Monoclinic NaHSe from first principles

This crystal was modelled from LiHSe (Cc) by replacing Li by Na.

How was it computed?
The geometry is from PBEsol (VASP, 520 eV cutoff) under symmetry constraints. Single-point runs followed with the hybrid HSE06 (VASP). Values from the machine-learned potential PET-OMAD-S and r2SCAN (VASP) follow a separate relaxation.

Computing times, on virtual CPUs of a shared Intel Xeon server
Method | k-points | One run
PBEsol (VASP) | 7×7×4 | 82 s on 1 CPU
r2SCAN (VASP) | 7×7×4 | 2.6 min on 2 CPUs
B3PW91 (VASP) | 4×4×2 | 66 s on 4 CPUs
HSE06 (VASP) | 4×4×2 | 67 s on 4 CPUs
HSE06+BSE (VASP) | 8×8×5 | 56 min on 16 CPUs
PET-OMAD-S | n/a | under 1 s on 1 CPU
One run is the wall time to compute the 6-atom cell from scratch, at fixed geometry with those k-points, plus any analysis of its bands, orbitals and charges, which differs between methods. The time of a method with +BSE in its name includes its semilocal bands and screening, but not the run whose gap it borrows.

Optical values are for the mean permittivity over polarisations, from direct transitions, broadened by 0.1 eV or more, and lack excitons, local fields and phonons. They have a k-mesh of their own (12×12×8), which can leave them a few per cent off. For HSE06 they come from the transitions of PBEsol, all moved by the difference between the direct gaps, which can jump by a few tenths of an eV where that gap changes its k-point or its bands. The onset of absorption is not the band gap. In tests on known crystals, it was typically 23% too low in PBEsol and 8% too low in r2SCAN, but 9% too high with the hybrid HSE06. In tests on transparent crystals, the index at 589 nm was typically 11% too high in PBEsol and 6% too high in r2SCAN, and 3 or 4% off with the hybrid HSE06.

What does the calculation predict?
Property | PBEsol | HSE06 | PET-OMAD-S | r2SCAN
Band gap (eV) | 2.46 | 3.63 | n/a | 3.15
Formation energy (eV/atom) | −0.571 | n/a | −0.571 | −0.704
Volume per atom (Å³) | 24.33 | n/a | 24.10 | 24.81
Onset of strong absorption (10 per μm), in eV | 4.19 | 5.01 | n/a | 4.83
Reflectance at 589 nm (%) | 10.3 | 8.0 | n/a | 7.9
Refractive index at 589 nm | 1.95 | 1.79 | n/a | 1.78

In PBEsol the gap is indirect; the valence edge is mainly Se p; the conduction edge is mainly Se s and Na s. Local-orbital optB88-vdW in the program SIESTA has no result, as its relaxation didn't settle in 14 steps. Excitons were added by the Bethe-Salpeter equation (HSE06+BSE, in VASP), on r2SCAN bands moved rigidly to the gap of HSE06. In tests, such excitons' binding energies lay 10 to 90% above those of published calculations. The ions are held still. In a polar crystal their screening weakens the real binding, at times severalfold if it is well under 1 eV. The equation's k-mesh and limited bands can put its refractive index 5% off, or 10% near the absorption edge. HSE06's gap is often 1 to 3 eV too narrow in a wide-gap crystal, and about 1 eV in a thin film, which puts the excitons too low by as much, and an index up to 15% too high. In HSE06+BSE, the lowest direct exciton's binding energy is 0.88 eV, the lowest bright exciton's energy is 2.81 eV, the onset of strong absorption is 2.72 eV and the mean refractive index at 589 nm is 2.03. The binding energy counts from the smallest direct gap, and that exciton is bright.

What is known of its stability?
At 0 K, PBEsol finds almost no stiffness against one strain.

Where are the atoms?
The crystal is monoclinic (Cc). Its primitive cell in POSCAR format:
NaHSe
1.0
2.9167 -3.2901 -0.043
2.9167 3.2901 -0.043
-0.5183 0 7.6151
H Na Se
2 2 2
Direct
0.6526 0.451 0.7075
0.451 0.6526 0.2075
0.981 0.0269 0.9947
0.0269 0.981 0.4947
0.9913 0.5027 0.7444
0.5027 0.9913 0.2444

Na has 4 Se at 2.91 to 2.93 Å.